Relaxed structures: MoCo

In MoCo, a fraction x of the Mo atoms was replaced by Mn. Every composition used one cell of 8 atoms with 4 of these sites, and the atoms and the lattice relaxed.

MoCo (P4/mmm), relaxed in AM05 (VASP):
{"group": "P4/mmm", "cell": {"a": 2.61, "c": 3.642}, "sites": [["Co", "1d", 0.5, 0.5, 0.5], ["Mo", "1a", 0, 0, 0]]}

MoCo (P4/mmm), relaxed in SOGGA (VASP):
{"group": "P4/mmm", "cell": {"a": 2.611, "c": 3.638}, "sites": [["Co", "1d", 0.5, 0.5, 0.5], ["Mo", "1a", 0, 0, 0]]}

MoCo (P4/mmm), relaxed in HSE12s (our DFT code):
{"group": "P4/mmm", "cell": {"a": 2.597, "c": 3.666}, "sites": [["Co", "1d", 0.5, 0.5, 0.5], ["Mo", "1a", 0, 0, 0]]}

MnMo3Co4 (I4/mmm), spin-polarized, relaxed in r2SCAN (our DFT code):
{"group": "I4/mmm", "cell": {"a": 5.199, "c": 7.296}, "sites": [["Co", "8f", 0.25, 0.25, 0.25], ["Mn", "2a", 0, 0, 0], ["Mo", "2b", 0, 0, 0.5], ["Mo", "4c", 0, 0.5, 0]]}

MnMoCo2 (P4/mmm), spin-polarized, relaxed in AM05 (VASP):
{"group": "P4/mmm", "cell": {"a": 3.544, "c": 3.582}, "sites": [["Co", "2e", 0, 0.5, 0.5], ["Mn", "1a", 0, 0, 0], ["Mo", "1c", 0.5, 0.5, 0]]}

MnMoCo2 (P4/mmm), spin-polarized, relaxed in SOGGA (VASP):
{"group": "P4/mmm", "cell": {"a": 3.547, "c": 3.578}, "sites": [["Co", "2e", 0, 0.5, 0.5], ["Mn", "1a", 0, 0, 0], ["Mo", "1c", 0.5, 0.5, 0]]}

MnCo (P4/mmm), spin-polarized, relaxed in PBEsol (our DFT code):
{"group": "P4/mmm", "cell": {"a": 2.414, "c": 3.471}, "sites": [["Co", "1d", 0.5, 0.5, 0.5], ["Mn", "1a", 0, 0, 0]]}

MnCo (P4/mmm), spin-polarized, relaxed in SOGGA (VASP):
{"group": "P4/mmm", "cell": {"a": 2.407, "c": 3.461}, "sites": [["Co", "1d", 0.5, 0.5, 0.5], ["Mn", "1a", 0, 0, 0]]}
